Crystal record: Ni6Co2Cu3Al (Immm)

This crystal was modelled from Ni6Cu5Al (Immm) by replacing 40% of the Cu by Co in an ordered pattern.

How was it computed?
PBEsol: plane-wave DFT (VASP), gave the structure
MACE-MPA-0: machine-learned potential, relaxed for itself
r2SCAN: meta-GGA DFT (VASP), at the PBEsol geometry

Computing times, on virtual CPUs of a shared Intel Xeon server
Method | k-points | One run
PBEsol (VASP) | 9×9×9 | 3.1 min on 16 CPUs
r2SCAN (VASP) | 9×9×9 | 10 min on 16 CPUs
MACE-MPA-0 | n/a | under 1 s on 1 CPU
One run is the wall time to compute the 12-atom cell from scratch, at fixed geometry with those k-points, plus any analysis of its bands, orbitals and charges, which differs between methods.

The spins were started parallel, and another order may lie lower.

Where are the atoms?
The crystal is orthorhombic (Immm). Its primitive cell in extended XYZ format, in Å:
12
Lattice="0 3.5225 0 3.4656 -1.7613 -5.3054 -3.4656 1.7613 -5.3054" pbc="T T T"
Al 0 0 -5.305
Ni -1.687 1.761 -5.305
Ni 1.687 1.761 -5.305
Ni 1.712 0 -3.511
Ni -1.712 3.523 -7.1
Ni -1.712 3.523 -3.511
Ni 1.712 0 -7.1
Cu 0 1.761 0
Cu 0 0 -1.744
Cu 0 0 -8.867
Co 0 1.761 -3.489
Co 0 1.761 -7.121

What does the calculation predict?
Property | Method and value
Formation energy (eV/atom) | PBEsol gives −0.080, MACE-MPA-0 gives −0.079
Spin moment per atom (μB) | PBEsol gives 0.43, r2SCAN gives 0.52
Volume per atom (Å³) | PBEsol gives 10.79, MACE-MPA-0 gives 11.34
Bulk modulus (GPa) | MACE-MPA-0 gives 173

It has no band gap in PBEsol, and the states at the Fermi level are mainly Ni d and Co d.

What is known of its stability?
At 0 K, MACE-MPA-0 finds no imaginary vibration in a supercell of 24 atoms. Its PBEsol energy of mixing from Ni6Cu5Al and Ni6Co5Al in the Immm structure is +29 meV/atom.